Computed properties of CdVO3 (I4/mcm)

CdVO3 was derived from CaTiO3 (I4/mcm) by replacing Ca by Cd, then replacing Ti by V.

How was it computed?
We optimised the atoms and lattice with plane-wave r2SCAN in VASP, keeping the symmetry. We then ran PBEsol+SOC (VASP) on the result. For comparison we relaxed it with PBEsol (VASP).

Computing times, on virtual CPUs of a shared Intel Xeon server
Method | k-points | One run
r2SCAN (VASP) | 8×8×8 | not given
PBEsol (VASP) | 8×8×8 | not given
PBEsol+SOC (VASP) | 8×8×8 | not given
HSE06 (VASP) | 4×4×4 | not given
PBEsol+DMFT (w2dynamics) | 10×10×10 | 7.7 min on 8 CPUs
One run is the wall time to compute the 10-atom cell from scratch, at fixed geometry with those k-points, plus any analysis of its bands, orbitals and charges, which differs between methods. DMFT's k-points and times are for primitive cells, which can have fewer atoms, and one run covers its bands and all the iterations of its loop.

A machine-learned potential finds that this structure, once disturbed, distorts and gains at least 32 meV per atom. r2SCAN tends to overstate a metal's moments. r2SCAN often misses the gap of magnetic compounds like this one. The density of states is a broadened average over interpolated bands, and can be 20% or more from the value at the Fermi level itself. The spins were started parallel, and another order may lie lower.

Where are the atoms?
data_CdVO3
_symmetry_space_group_name_H-M 'I4/mcm'
_symmetry_Int_Tables_number 140
_cell_length_a 5.31
_cell_length_b 5.31
_cell_length_c 7.555
_cell_angle_alpha 90
_cell_angle_beta 90
_cell_angle_gamma 90
loop_
_atom_site_label
_atom_site_fract_x
_atom_site_fract_y
_atom_site_fract_z
O1 0 0 0.25
O2 0.3137 0.1863 0
Cd1 0 0.5 0.25
V1 0 0 0

What is known of its stability?
At 0 K, the machine-learned potential MACE-MPA-0 finds it unstable, with imaginary vibration at the zone centre (down to 321i cm⁻¹).

What does the calculation predict?
Property | r2SCAN | PBEsol | PBEsol+SOC
Formation energy (eV/atom) | −2.076 | n/a | n/a
Spin moment per atom (μB) | 0.20 | 0.03 | 0.04
Volume per atom (Å³) | 10.65 | n/a | n/a
Density of states at E_F (states/eV per atom) | 0.35 | 0.42 | 0.44

It has no band gap in r2SCAN, and the states at the Fermi level are mainly V d. Dynamical mean-field theory (PBEsol+DMFT in w2dynamics; U = 5.8 eV and J = 0.64 eV on V d; a static U of 8 eV on O p) describes the paramagnet at 600 K. Such results depend on U and J, and some true Mott insulators stay metals. The paramagnet is a Fermi liquid. It has a mass enhancement of 1.8 and no large unscreened d moment.

What has been measured?
A sample of this composition has been made, with a cell that fits Pnma (Belik et al., 2006).